Relaxed structures: TiTaNbC3

In TiTaNbC3, one Ti atom in 4 was replaced by Mn, Zr or Hf. All runs used one cell of 24 atoms, in which the atoms and the lattice relaxed.

TiTaNbC3 (P3m1), relaxed in PBE (VASP):
{"group": "P3m1", "cell": {"a": 3.14, "c": 7.669}, "sites": [["C", "1a", 0, 0, 0.1723], ["C", "1b", "1/3", "2/3", 0.4967], ["C", "1c", "2/3", "1/3", 0.8317], ["Nb", "1b", "1/3", "2/3", 0.004], ["Ta", "1a", 0, 0, 0.6634], ["Ti", "1c", "2/3", "1/3", 0.3319]]}

Mn substituting for Ti in TiTaNbC3 (P3m1), 1 in 4, spin-polarized, relaxed in PBE (VASP):
{"group": "P3m1", "cell": {"a": 6.263, "c": 7.634}, "sites": [["C", "1a", 0, 0, 0.1681], ["C", "1b", "1/3", "2/3", 0.8262], ["C", "1c", "2/3", "1/3", 0.5049], ["C", "3d", 0, 0.5, 0.1683], ["C", "3d", 0.1648, 0.3296, 0.506], ["C", "3d", 0.3288, 0.1644, 0.8249], ["Mn", "1a", 0, 0, 0.6676], ["Nb", "1c", "2/3", "1/3", 0.0014], ["Nb", "3d", 0.1662, 0.3323, 0.9936], ["Ta", "1b", "1/3", "2/3", 0.3323], ["Ta", "3d", 0.3324, 0.1662, 0.3391], ["Ti", "3d", 0.0003, 0.5001, 0.6679]]}

Zr substituting for Ti in TiTaNbC3 (P3m1), 1 in 4, relaxed in PBE (VASP):
{"group": "P3m1", "cell": {"a": 6.32, "c": 7.737}, "sites": [["C", "1a", 0, 0, 0.1684], ["C", "1b", "1/3", "2/3", 0.8285], ["C", "1c", "2/3", "1/3", 0.502], ["C", "3d", 0.1703, 0.3406, 0.4982], ["C", "3d", 0.3418, 0.1709, 0.8329], ["C", "3d", 0.5001, 0.0002, 0.1684], ["Nb", "1c", "2/3", "1/3", 0.9985], ["Nb", "3d", 0.1678, 0.3356, 0.9991], ["Ta", "1b", "1/3", "2/3", 0.334], ["Ta", "3d", 0.3352, 0.1676, 0.3335], ["Ti", "3d", 0.5001, 0.0001, 0.6683], ["Zr", "1a", 0, 0, 0.6676]]}

Hf substituting for Ti in TiTaNbC3 (P3m1), 1 in 4, relaxed in PBE (VASP):
{"group": "P3m1", "cell": {"a": 6.312, "c": 7.727}, "sites": [["C", "1a", 0, 0, 0.1683], ["C", "1b", "1/3", "2/3", 0.8285], ["C", "1c", "2/3", "1/3", 0.5021], ["C", "3d", 0.1695, 0.3389, 0.4994], ["C", "3d", 0.34, 0.17, 0.8317], ["C", "3d", 0.5, 0.0001, 0.1684], ["Hf", "1a", 0, 0, 0.6674], ["Nb", "1c", "2/3", "1/3", 0.9983], ["Nb", "3d", 0.1678, 0.3355, 0.9989], ["Ta", "1b", "1/3", "2/3", 0.3344], ["Ta", "3d", 0.3352, 0.1676, 0.3337], ["Ti", "3d", 0.5001, 0.0001, 0.6683]]}
